Relaxed structures: AgCu

Films of AgCu with (001) faces were cut to different thicknesses. Each has the bulk's composition, and bare surfaces. The in-plane lattice was held at the bulk's, and all atoms relaxed.

The (001) surface of AgCu (P4/nmm), 7.2 Å film, relaxed in r2SCAN (VASP):
4
Lattice="2.8128 0 0 0 2.8128 0 0 0 18.0715" pbc="T T F"
Ag 0 0 6.495
Cu 1.406 1.406 8.288
Cu 0 0 9.783
Ag 1.406 1.406 11.577

The (001) surface of AgCu (P4/nmm), 7.2 Å film, relaxed in PBEsol (GPAW):
4
Lattice="2.7905 0 0 0 2.7905 0 0 0 18.0715" pbc="T T F"
Ag 0 0 6.493
Cu 1.395 1.395 8.274
Cu 0 0 9.798
Ag 1.395 1.395 11.578

The (001) surface of AgCu (P4/nmm), 14.3 Å film, relaxed in r2SCAN (VASP):
8
Lattice="2.8128 0 0 0 2.8128 0 0 0 25.2425" pbc="T T F"
Ag 0 0 6.415
Cu 1.406 1.406 8.214
Cu 0 0 9.709
Ag 1.406 1.406 11.543
Ag 0 0 13.699
Cu 1.406 1.406 15.533
Cu 0 0 17.029
Ag 1.406 1.406 18.828

The (001) surface of AgCu (P4/nmm), 14.3 Å film, relaxed in PBEsol (GPAW):
8
Lattice="2.7905 0 0 0 2.7905 0 0 0 25.2425" pbc="T T F"
Ag 0 0 6.438
Cu 1.395 1.395 8.226
Cu 0 0 9.748
Ag 1.395 1.395 11.566
Ag 0 0 13.676
Cu 1.395 1.395 15.495
Cu 0 0 17.017
Ag 1.395 1.395 18.804

The (001) surface of AgCu (P4/nmm), 21.5 Å film, relaxed in r2SCAN (VASP):
12
Lattice="2.8128 0 0 0 2.8128 0 0 0 32.4135" pbc="T T F"
Ag 0 0 6.34
Cu 1.406 1.406 8.145
Cu 0 0 9.636
Ag 1.406 1.406 11.469
Ag 0 0 13.625
Cu 1.406 1.406 15.464
Cu 0 0 16.949
Ag 1.406 1.406 18.789
Ag 0 0 20.945
Cu 1.406 1.406 22.778
Cu 0 0 24.269
Ag 1.406 1.406 26.073

The (001) surface of AgCu (P4/nmm), 21.5 Å film, relaxed in PBEsol (GPAW):
12
Lattice="2.7905 0 0 0 2.7905 0 0 0 32.4135" pbc="T T F"
Ag 0 0 6.413
Cu 1.395 1.395 8.201
Cu 0 0 9.715
Ag 1.395 1.395 11.531
Ag 0 0 13.639
Cu 1.395 1.395 15.457
Cu 0 0 16.957
Ag 1.395 1.395 18.774
Ag 0 0 20.883
Cu 1.395 1.395 22.699
Cu 0 0 24.213
Ag 1.395 1.395 26.001
